Relaxed structures: CdZn6O7

In CdZn6O7, one Zn atom in 12 (site 3 of 3) was replaced by Al or Cu. All runs used one cell of 28 atoms, in which the atoms and the lattice relaxed.

CdZn6O7 (Imm2), relaxed in r2SCAN:
{"group": "Imm2", "cell": {"a": 3.257, "b": 23.029, "c": 4.603}, "sites": [["Cd", "2b", 0, 0.5, 0.9909], ["O", "2a", 0, 0, 0.8078], ["O", "4d", 0, 0.1454, 0.7439], ["O", "4d", 0, 0.2838, 0.7437], ["O", "4d", 0, 0.42, 0.7396], ["Zn", "4d", 0, 0.0763, 0.999], ["Zn", "4d", 0, 0.2147, 0.9993], ["Zn", "4d", 0, 0.3526, 0.0002]]}

CdZn6O7 (Imm2), relaxed in PBEsol:
{"group": "Imm2", "cell": {"a": 3.252, "b": 22.976, "c": 4.604}, "sites": [["Cd", "2a", 0, 0, 0.9908], ["O", "2b", 0, 0.5, 0.806], ["O", "4d", 0, 0.0799, 0.7395], ["O", "4d", 0, 0.2162, 0.744], ["O", "4d", 0, 0.3547, 0.7442], ["Zn", "4d", 0, 0.1473, 0.0005], ["Zn", "4d", 0, 0.2853, 0.9995], ["Zn", "4d", 0, 0.4239, 0.999]]}

CdZn6O7 (Imm2), relaxed in r2SCAN+D4:
{"group": "Imm2", "cell": {"a": 3.248, "b": 22.971, "c": 4.588}, "sites": [["Cd", "2b", 0, 0.5, 0.9904], ["O", "2a", 0, 0, 0.8081], ["O", "4d", 0, 0.1454, 0.7439], ["O", "4d", 0, 0.2837, 0.7437], ["O", "4d", 0, 0.4199, 0.7396], ["Zn", "4d", 0, 0.0763, 0.9988], ["Zn", "4d", 0, 0.2147, 0.9994], ["Zn", "4d", 0, 0.3526, 0.0003]]}

Al substituting for Zn (site 3 of 3) in CdZn6O7 (Imm2), 1 in 12, relaxed in r2SCAN:
28
Lattice="3.24 -0.0049 -4.634 3.24 0.0046 4.634 -1.6195 -11.4547 -2.3289" pbc="T T T"
Zn 3.241 -6.523 -4.635
O 1.484 -9.594 -3.631
O 1.623 -6.521 -3.489
O 1.619 -3.298 -3.511
Zn 1.6 -8.085 -2.313
Zn 1.618 -4.892 -2.33
Zn 1.619 -1.711 -2.324
O 0.001 -8.135 -1.169
O 0.001 -4.957 -1.191
O 3.239 -5.002 -1.189
O 3.24 -1.836 -1.228
O 3.239 -8.298 -1.134
O 0.002 -11.443 -0.916
O 3.24 -11.265 -0.821
Zn 0.001 -9.727 -0.011
Al 3.24 -9.695 0.005
Zn 3.239 -6.542 0.013
Zn 0 -3.363 -0.013
Zn 3.24 -3.384 -0.018
Cd 3.256 -0.018 -0.039
O 1.757 -9.592 1.002
O 1.617 -6.535 1.143
O 1.622 -3.348 1.115
Zn 1.64 -8.091 2.325
Zn 1.623 -4.916 2.309
Zn 1.622 -1.757 2.29
O 3.24 -1.814 3.408
Cd 3.225 -0.006 4.601

Al substituting for Zn (site 3 of 3) in CdZn6O7 (Imm2), 1 in 12, relaxed in PBEsol:
28
Lattice="3.237 -0.0044 -4.6289 3.2371 0.0043 4.629 -1.6182 -11.4342 -2.3255" pbc="T T T"
Zn 3.238 -6.511 -4.63
O 1.49 -9.585 -3.623
O 1.622 -6.509 -3.485
O 1.617 -3.289 -3.504
Zn 1.599 -8.072 -2.31
Zn 1.616 -4.884 -2.326
Zn 1.618 -1.707 -2.319
O 0.001 -8.121 -1.167
O 3.236 -4.989 -1.186
O 0.001 -4.945 -1.189
O 3.238 -1.825 -1.222
O 3.236 -8.277 -1.136
O 0.002 -11.426 -0.919
O 3.237 -11.257 -0.835
Zn 0.001 -9.713 -0.014
Al 3.237 -9.683 0.003
Zn 3.236 -6.53 0.013
Zn 0 -3.355 -0.01
Zn 3.237 -3.376 -0.015
Cd 3.248 -0.016 -0.038
O 1.747 -9.584 1.005
O 1.615 -6.524 1.141
O 1.62 -3.339 1.116
Zn 1.639 -8.077 2.323
Zn 1.621 -4.908 2.307
Zn 1.62 -1.753 2.291
O 3.236 -1.804 3.408
Cd 3.227 -0.004 4.596

Al substituting for Zn (site 3 of 3) in CdZn6O7 (Imm2), 1 in 12, relaxed in r2SCAN+D4:
28
Lattice="3.2297 -0.0047 -4.6207 3.2297 0.0044 4.6207 -1.6144 -11.4217 -2.3218" pbc="T T T"
Zn 3.23 -9.705 -4.629
Zn 3.23 -6.504 -4.62
O 1.48 -9.563 -3.618
O 1.617 -6.501 -3.478
O 1.613 -3.288 -3.502
Zn 1.596 -8.06 -2.303
Zn 1.612 -4.876 -2.324
Zn 1.614 -1.705 -2.321
O 0.001 -8.111 -1.163
O 3.229 -4.99 -1.186
O 0.001 -4.944 -1.188
O 3.23 -1.833 -1.226
O 3.229 -8.272 -1.13
O 0.003 -11.409 -0.914
O 3.23 -11.234 -0.815
Al 3.23 -9.667 0.008
Zn 3.229 -6.525 0.013
Zn 0 -3.354 -0.014
Zn 3.23 -3.376 -0.02
Cd 3.247 -0.019 -0.041
O 1.75 -9.562 1.002
O 1.612 -6.516 1.141
O 1.617 -3.339 1.11
Zn 1.634 -8.066 2.321
Zn 1.618 -4.901 2.302
Zn 1.617 -1.752 2.28
O 3.23 -1.811 3.396
Cd 3.213 -0.006 4.585

Cu substituting for Zn (site 3 of 3) in CdZn6O7 (Imm2), 1 in 12, spin-polarized, relaxed in r2SCAN:
28
Lattice="3.2923 0.0096 -4.4714 3.2923 -0.0097 4.4713 -1.6461 -11.6744 -2.2118" pbc="T T T"
Zn 3.284 -3.431 -4.448
O 1.661 -9.804 -3.435
O 1.659 -6.626 -3.357
O 1.649 -3.401 -3.341
Cd 1.67 -11.639 -2.265
Zn 1.655 -8.251 -2.238
Zn 1.653 -5.021 -2.206
Zn 4.932 -5.01 -2.218
Zn 1.648 -1.804 -2.188
O -0.001 -8.278 -1.163
O 3.293 -8.249 -1.097
O -0.004 -5.048 -1.127
O 3.296 -5.038 -1.111
O 3.31 -1.858 -1.13
Cu 3.293 -9.902 -0.086
Zn -0.001 -9.902 -0.041
Zn -0.001 -6.671 -0.003
Zn 3.294 -6.64 0.041
Zn 3.301 -3.43 0.034
O 1.631 -9.814 1.036
O 1.633 -6.633 1.111
O 1.643 -3.405 1.109
O 1.645 -0.018 1.352
O 4.94 -0.039 1.459
Cd 1.622 -11.653 2.202
Zn 1.638 -8.258 2.23
Zn 1.645 -1.78 2.229
O 3.275 -1.872 3.337

Cu substituting for Zn (site 3 of 3) in CdZn6O7 (Imm2), 1 in 12, spin-polarized, relaxed in PBEsol:
28
Lattice="3.2701 0.0084 -4.52 3.27 -0.0085 4.5199 -1.6349 -11.5917 -2.2387" pbc="T T T"
Zn 3.265 -3.405 -4.502
O 1.647 -9.737 -3.464
O 1.644 -6.583 -3.398
O 1.637 -3.375 -3.386
Cd 1.66 -11.562 -2.286
Zn 1.644 -8.19 -2.257
Zn 1.64 -4.984 -2.239
Zn 4.901 -4.973 -2.248
Zn 1.636 -1.783 -2.228
O -0.001 -8.225 -1.17
O 3.283 -1.84 -1.15
O 3.271 -8.204 -1.122
O -0.003 -5.012 -1.141
O 3.273 -5.004 -1.131
Zn 0 -9.836 -0.034
Cu 3.27 -9.835 -0.033
Zn -0.001 -6.622 -0.001
Zn 3.271 -6.602 0.027
Zn 3.276 -3.404 0.025
O 1.623 -9.746 1.056
O 1.627 -6.589 1.12
O 1.633 -3.375 1.119
O 1.634 -0.013 1.358
O 4.906 -0.029 1.449
Cd 1.61 -11.574 2.231
Zn 1.626 -8.196 2.261
Zn 1.634 -1.763 2.254
O 3.258 -1.853 3.367

Cu substituting for Zn (site 3 of 3) in CdZn6O7 (Imm2), 1 in 12, spin-polarized, relaxed in r2SCAN+D4:
28
Lattice="3.285 0.0099 -4.4472 3.285 -0.0101 4.4472 -1.6422 -11.6574 -2.1989" pbc="T T T"
Zn 3.277 -3.428 -4.423
O 1.658 -9.788 -3.417
O 1.656 -6.616 -3.337
O 1.646 -3.397 -3.321
Cd 1.668 -11.621 -2.256
Zn 1.652 -8.238 -2.226
Zn 1.65 -5.014 -2.192
Zn 4.92 -5.002 -2.205
Zn 1.644 -1.803 -2.175
O -0.001 -8.265 -1.158
O 3.286 -8.235 -1.089
O -0.004 -5.041 -1.121
O 3.289 -5.031 -1.103
O 3.303 -1.856 -1.122
Cu 3.286 -9.889 -0.09
Zn 0 -9.887 -0.044
Zn -0.002 -6.662 -0.003
Zn 3.287 -6.63 0.044
Zn 3.294 -3.425 0.036
O 1.627 -9.799 1.029
O 1.629 -6.623 1.106
O 1.639 -3.401 1.104
O 1.641 -0.019 1.345
O 4.929 -0.04 1.457
Cd 1.618 -11.635 2.188
Zn 1.633 -8.245 2.218
Zn 1.641 -1.778 2.215
O 3.267 -1.871 3.32
